Relaxed structures: CrB

In CrB, one Cr atom in 12 was replaced by Cu or W. All runs used one cell of 24 atoms, in which the atoms and the lattice relaxed.

Cu substituting for Cr in CrB (Cmcm), 1 in 12, relaxed in r2SCAN:
{"group": "Amm2", "cell": {"a": 5.815, "b": 8.766, "c": 7.772}, "sites": [["B", "2a", 0, 0, 0.7676], ["B", "2b", 0.5, 0, 0.7659], ["B", "4c", 0.2493, 0, 0.8958], ["B", "4d", 0, 0.1688, 0.2668], ["B", "4e", 0.5, 0.167, 0.2687], ["B", "8f", 0.2501, 0.1689, 0.3991], ["Cr", "2b", 0.5, 0, 0.4774], ["Cr", "4c", 0.2509, 0, 0.1892], ["Cr", "4d", 0, 0.1639, 0.979], ["Cr", "4e", 0.5, 0.1649, 0.9779], ["Cr", "8f", 0.2549, 0.1687, 0.6886], ["Cu", "2a", 0, 0, 0.4834]]}

Cu substituting for Cr in CrB (Cmcm), 1 in 12, relaxed in PBEsol:
{"group": "Amm2", "cell": {"a": 5.802, "b": 8.738, "c": 7.744}, "sites": [["B", "2a", 0, 0, 0.7675], ["B", "2b", 0.5, 0, 0.7654], ["B", "4c", 0.2494, 0, 0.8958], ["B", "4d", 0, 0.1687, 0.2668], ["B", "4e", 0.5, 0.1667, 0.2685], ["B", "8f", 0.25, 0.1685, 0.3995], ["Cr", "2b", 0.5, 0, 0.4775], ["Cr", "4c", 0.2508, 0, 0.1888], ["Cr", "4d", 0, 0.1636, 0.979], ["Cr", "4e", 0.5, 0.1648, 0.9777], ["Cr", "8f", 0.2548, 0.169, 0.6886], ["Cu", "2a", 0, 0, 0.4839]]}

W substituting for Cr in CrB (Cmcm), 1 in 12, relaxed in r2SCAN:
{"group": "Amm2", "cell": {"a": 5.842, "b": 8.794, "c": 7.865}, "sites": [["B", "2a", 0, 0, 0.7753], ["B", "2b", 0.5, 0, 0.7706], ["B", "4c", 0.2513, 0, 0.9003], ["B", "4d", 0, 0.1709, 0.2641], ["B", "4e", 0.5, 0.1659, 0.2675], ["B", "8f", 0.2537, 0.171, 0.3958], ["Cr", "2b", 0.5, 0, 0.4771], ["Cr", "4c", 0.2504, 0, 0.1879], ["Cr", "4d", 0, 0.1659, 0.9776], ["Cr", "4e", 0.5, 0.166, 0.9795], ["Cr", "8f", 0.2547, 0.166, 0.6893], ["W", "2a", 0, 0, 0.483]]}

W substituting for Cr in CrB (Cmcm), 1 in 12, relaxed in PBEsol:
{"group": "Amm2", "cell": {"a": 5.828, "b": 8.763, "c": 7.841}, "sites": [["B", "2a", 0, 0, 0.7752], ["B", "2b", 0.5, 0, 0.7708], ["B", "4c", 0.2511, 0, 0.9006], ["B", "4d", 0, 0.171, 0.2637], ["B", "4e", 0.5, 0.166, 0.2672], ["B", "8f", 0.2537, 0.1711, 0.3959], ["Cr", "2b", 0.5, 0, 0.4772], ["Cr", "4c", 0.2506, 0, 0.1878], ["Cr", "4d", 0, 0.1662, 0.9778], ["Cr", "4e", 0.5, 0.166, 0.9796], ["Cr", "8f", 0.2559, 0.1659, 0.6891], ["W", "2a", 0, 0, 0.4831]]}
